Computed properties of Zr6CoInSb (P-62m)

This crystal was modelled from Zr6CoAlSb (P-6; itself made from Zr6FeAl2 by substitution) by rearranging the Al and Sb atoms into a pattern of space group P-62m, then replacing Al by In.

Quantum ESPRESSO relaxed the cell in PBEsol, with GBRV 1.5 ultrasoft PBEsol pseudopotentials, cutoffs of 50 Ry for the orbitals and 400 Ry for the density, and Gaussian smearing of 0.1 eV. A copy was also relaxed with the machine-learned potential MACE-MPA-0.

Computing times, on virtual CPUs of a shared server
Method | k-points | One run
PBEsol (Quantum ESPRESSO) | 5×5×5 | 3.7 min on 16 CPUs
MACE-MPA-0 | n/a | under 1 s on 1 CPU
One run is the wall time to compute the 18-atom cell from scratch, at fixed geometry with those k-points, plus any analysis of its bands, orbitals and charges, which differs between methods.

The density of states is a broadened average over interpolated bands, and can be 20% or more from the value at the Fermi level itself. The properties listed below are for a state with no moment on Co.

The crystal is hexagonal (P-62m). Its primitive cell in POSCAR format:
Zr6CoInSb
1.0
0 0 6.8771
7.8974 0 0
-3.9487 6.8394 0
In Sb Co Zr
2 2 2 12
Direct
0.25 0 0
0.25 0.3333 0.6667
0.75 0 0
0.75 0.3333 0.6667
0.9936 0.6667 0.3333
0.5064 0.6667 0.3333
0.0003 0.2703 0.3333
0.4997 0.2703 0.3333
0.0003 0.063 0.7297
0.4997 0.063 0.7297
0.0003 0.6667 0.937
0.4997 0.6667 0.937
0.25 0.6667 0.5721
0.75 0.6667 0.577
0.25 0.4279 0.0945
0.75 0.423 0.0896
0.25 0.9055 0.3333
0.75 0.9104 0.3333

Property | PBEsol | MACE-MPA-0
Formation energy (eV/atom) | −0.451 | −0.426
Volume per atom (Å³) | 20.64 | 21.35
Bulk modulus (GPa) | n/a | 107
Density of states within 0.4 eV of E_F (states/eV per atom) | 0.98 | n/a

It has no band gap in PBEsol, and the states at the Fermi level are mainly Zr d.

At 0 K, MACE-MPA-0 finds no imaginary vibration at the zone centre.